Relaxed structures: GeS

In GeS, every Ge atom was replaced by Sn or Pb. Each began in the structure of GeS, and the atoms and the lattice relaxed within its symmetry.

SnS (Fm-3m), held on the lattice of GeS, relaxed in PBEsol (VASP):
{"group": "Fm-3m", "cell": {"a": 5.337}, "sites": [["S", "4a", 0, 0, 0], ["Sn", "4b", 0, 0, 0.5]]}
